Tetragonal Hf2Zr2SiGe3O16 from first principles

Hf2Zr2SiGe3O16 was derived from HfZrSi2O8 (I-4m2; itself made from HfSiO4 by substitution) by replacing 75% of the Si by Ge in an ordered pattern.

We optimised the atoms and lattice with plane-wave PBEsol in VASP, keeping the symmetry. For comparison we relaxed it with the machine-learned potential SevenNet-0.

Computing times, on virtual CPUs of a shared server
Method | k-points | One run
PBEsol (VASP) | 3×3×3 | 4.4 min on 2 CPUs
SevenNet-0 | n/a | 1.1 s on 1 CPU
One run is the wall time to compute the 24-atom cell from scratch, at fixed geometry with those k-points, plus any analysis of its bands, orbitals and charges, which differs between methods.

The crystal is tetragonal (P-4m2). Its primitive cell in POSCAR format:
Hf2Zr2SiGe3O16
1.0
0 0 6.1832
-6.6573 0 0
0 -6.6573 0
O Ge Si Zr Hf
16 3 1 2 2
Direct
0.8079 0.5 0.687
0.297 0 0.1871
0.0546 0.3105 0
0.5721 0.8163 0.5
0.0546 0.6895 0
0.5721 0.1837 0.5
0.297 0 0.8129
0.8079 0.5 0.313
0.203 0.6871 0.5
0.6921 0.187 0
0.4454 0.5 0.8105
0.9279 0 0.3163
0.4454 0.5 0.1895
0.9279 0 0.6837
0.6921 0.813 0
0.203 0.3129 0.5
0.25 0.5 0
0.4946 0 0
0.0054 0.5 0.5
0.75 0 0.5
0.25 0 0.5
0.75 0.5 0
0.9915 0 0
0.5085 0.5 0.5

At 0 K, SevenNet-0 finds no imaginary vibration at the zone centre. Its PBEsol energy of mixing from HfZrSi2O8 and HfZrGe2O8 in the I-4m2 structure is +4 meV/atom.

Property | Method and value
Band gap (eV) | PBEsol gives 4.41
Formation energy (eV/atom) | PBEsol gives −2.836, SevenNet-0 gives −2.718
Volume per atom (Å³) | PBEsol gives 11.42, SevenNet-0 gives 11.82
Bulk modulus (GPa) | SevenNet-0 gives 195

In PBEsol the gap is direct in this ordered cell; the valence edge is mainly O p.